Crystal record: CdSnAsI (R3m)

This crystal was derived from PbSnAsI (R3m; itself made from PbS by substitution) by replacing Pb by Cd.

Method
Structure relaxed by PBEsol in the program GPAW. Relaxed separately: the machine-learned potential MACE-MPA-0.

Computing times, on virtual CPUs of a shared server
Method | k-points | One run
PBEsol (GPAW) | 10×10×10 | 2 min on 6 CPUs
SCAN (VASP) | 10×10×10 | not given
MACE-MPA-0 | n/a | under 1 s on 1 CPU
One run is the wall time to compute the 4-atom cell from scratch, at fixed geometry with those k-points, plus any analysis of its bands, orbitals and charges, which differs between methods.

The density of states is a broadened average over interpolated bands, and can be 20% or more from the value at the Fermi level itself. The formation energy's elemental references include the I2 molecule. The Fermi velocity is from interpolated bands, which at times puts it 10 to 20% too low.

Properties
Property | PBEsol | MACE-MPA-0
Formation energy (eV/atom) | −0.257 | −0.266
Volume per atom (Å³) | 27.70 | 30.52
Bulk modulus (GPa) | n/a | 30
Density of states at E_F (states/eV per atom) | 0.24 | n/a
Highest phonon at Γ (cm⁻¹) | n/a | 124
Mean Fermi velocity (10⁵ m/s) | 5.5 | n/a

It has no band gap in PBEsol. Local-orbital PBE in the program CP2K disagrees on the mean Fermi velocity, giving 4.1 × 10⁵ m/s.

Stability
At 0 K, local-orbital PBE in the program CP2K finds no imaginary vibration at the zone centre.

Structure
The crystal is trigonal, R3m (No. 160, hexagonal axes), with a = 4.172 Å, c = 22.045 Å. Its sites are As 3a (0, 0, 0.7461); Sn 3a (0, 0, 0.4801); I 3a (0, 0, 0.2584); Cd 3a (0, 0, 0.0153).